Relaxed structures: Th2SeS5

Sheets with different numbers of (001) layers were taken from layered Th2SeS5, stacked as in the bulk. Indices refer to the conventional cell of the ordered crystal (Pm). Each sheet stands free in vacuum, and its atoms and in-plane lattice relaxed.

Th2SeS5 (Pm), relaxed in r2SCAN+rVV10:
{"group": "Pm", "cell": {"a": 5.451, "b": 4.171, "c": 9.362, "beta": 98.2}, "sites": [["S", "1a", 0.1249, 0, 0.8238], ["S", "1a", 0.2389, 0, 0.443], ["S", "1b", 0.4741, 0.5, 0.1696], ["S", "1b", 0.7642, 0.5, 0.5531], ["S", "1b", 0.8563, 0.5, 0.1635], ["Se", "1a", 0.5404, 0, 0.8509], ["Th", "1a", 0.7133, 0, 0.3409], ["Th", "1b", 0.2878, 0.5, 0.6553]]}

A sheet of Th2SeS5 (Pm), 1 layer, relaxed in r2SCAN+D3(BJ):
8
Lattice="4.1537 0 0 0 5.4558 0 0 0 19.4831" pbc="T T F"
Se 1.038 3.046 6.486
S 1.038 0.83 6.837
Th 3.115 1.992 8.36
S 3.115 4.724 9.318
S 1.038 2.015 10.332
Th 1.038 4.736 11.288
S 3.115 0.332 12.912
S 3.115 3.695 12.919

A sheet of Th2SeS5 (Pm), 1 layer, relaxed in rVV10:
8
Lattice="4.1854 0 0 0 5.4738 0 0 0 19.4831" pbc="T T F"
Se 1.046 3.07 6.421
S 1.046 0.807 6.81
Th 3.139 2 8.336
S 3.139 4.74 9.316
S 1.046 2.023 10.335
Th 1.046 4.754 11.313
S 3.139 0.351 12.955
S 3.139 3.696 12.966

A sheet of Th2SeS5 (Pm), 1 layer, relaxed in r2SCAN+rVV10:
8
Lattice="4.1524 0 0 0 5.4565 0 0 0 19.4831" pbc="T T F"
Se 1.038 3.049 6.491
S 1.038 0.831 6.838
Th 3.114 1.992 8.362
S 3.114 4.725 9.314
S 1.038 2.014 10.336
Th 1.038 4.737 11.285
S 3.114 0.332 12.91
S 3.114 3.693 12.916

A sheet of Th2SeS5 (Pm), 2 layers, relaxed in r2SCAN+D3(BJ):
16
Lattice="4.1612 0 0 0 5.4516 0 0 0 28.7937" pbc="T T F"
Se 1.04 3.034 6.498
S 1.04 0.818 6.848
Th 3.121 1.978 8.368
S 3.121 4.71 9.324
S 1.04 1.997 10.339
Th 1.04 4.717 11.292
S 3.121 0.272 12.946
S 3.121 3.635 12.875
Se 1.04 4.368 15.854
S 1.04 2.143 16.102
Th 3.121 3.252 17.668
S 3.121 0.532 18.621
S 1.04 3.27 19.636
Th 1.04 0.54 20.59
S 3.121 1.589 22.213
S 3.121 4.948 22.216

A sheet of Th2SeS5 (Pm), 2 layers, relaxed in rVV10:
16
Lattice="4.1961 0 0 0 5.4702 0 0 0 28.7937" pbc="T T F"
Se 1.049 3.076 6.405
S 1.049 0.812 6.793
Th 3.147 2.003 8.314
S 3.147 4.744 9.294
S 1.049 2.022 10.313
Th 1.049 4.752 11.289
S 3.147 3.639 12.876
S 3.147 0.292 12.977
Se 1.049 4.38 15.813
S 1.049 2.106 16.108
Th 3.147 3.251 17.673
S 3.147 0.521 18.649
S 1.049 3.272 19.668
Th 1.049 0.532 20.644
S 3.147 1.601 22.284
S 3.147 4.943 22.29

A sheet of Th2SeS5 (Pm), 2 layers, relaxed in r2SCAN+rVV10:
16
Lattice="4.1606 0 0 0 5.4534 0 0 0 28.7937" pbc="T T F"
Se 1.04 3.031 6.506
S 1.04 0.812 6.851
Th 3.12 1.971 8.372
S 3.12 4.704 9.324
S 1.04 1.99 10.345
Th 1.04 4.711 11.293
S 3.12 0.267 12.948
S 3.12 3.629 12.879
Se 1.04 4.377 15.85
S 1.04 2.148 16.1
Th 3.12 3.26 17.667
S 3.12 0.54 18.615
S 1.04 3.278 19.636
Th 1.04 0.547 20.585
S 3.12 1.597 22.208
S 3.12 4.955 22.21
